Crystal record: Mo3AlGa2Sb3 (Fmm2)

Mo3AlGa2Sb3 was built from MoAlSb (I4mm) by replacing 66.7% of the Al by Ga in an ordered pattern.

r2SCAN: meta-GGA DFT, gave the structure
HSE06: hybrid DFT, relaxed for itself
PBEsol: plane-wave DFT, relaxed for itself
MACE-MPA-0: machine-learned potential, relaxed for itself

Computing times, on virtual CPUs of a shared AMD EPYC server
Method | k-points | One run
r2SCAN | 8×8×8 | 2.5 min on 1 CPU
PBEsol | 8×8×8 | 82 s on 1 CPU
HSE06 | 8×8×8 | 91 s on 12 CPUs
MACE-MPA-0 | n/a | under 1 s on 1 CPU
One run is the wall time to compute the 9-atom cell from scratch, at fixed geometry with those k-points, plus any analysis of its bands, orbitals and charges, which differs between methods.

HSE06 tends to make a metal's bands too wide and its moments too large, so a GGA is often nearer to measurement. The density of states is a broadened average over interpolated bands, and can be 20% or more from the value at the Fermi level itself.

The crystal is orthorhombic (Fmm2). Its primitive cell in extended XYZ format, in Å:
9
Lattice="-3.4585 -3.4585 0 1.7292 1.7292 4.3011 -3.4598 6.9182 0" pbc="T T T"
Ga -0.001 0.001 2.952
Ga -3.459 3.459 2.952
Al 0 3.459 2.946
Mo -1.73 -1.728 4.297
Mo -1.729 5.188 4.297
Mo -3.459 0 0.008
Sb -5.184 1.726 1.411
Sb -1.73 1.73 1.399
Sb -1.734 -1.725 1.411

Formation energy (eV/atom): r2SCAN gives −0.066, HSE06 gives −0.137, PBEsol gives −0.122, MACE-MPA-0 gives 0.003
Volume per atom (Å³): r2SCAN gives 17.15, HSE06 gives 16.91, PBEsol gives 16.90, MACE-MPA-0 gives 17.36
Bulk modulus (GPa): PBEsol gives 155, MACE-MPA-0 gives 142
Density of states within 0.4 eV of E_F (states/eV per atom): r2SCAN gives 0.17, HSE06 gives 0.08, PBEsol gives 0.23
Shear modulus (GPa): PBEsol gives 120, MACE-MPA-0 gives 83
Debye temperature from elasticity (K): PBEsol gives 468, MACE-MPA-0 gives 393

It has no band gap in r2SCAN, and the states at the Fermi level are mainly Mo d. It has none in HSE06 either.

At 0 K, r2SCAN finds no imaginary vibration at the zone centre.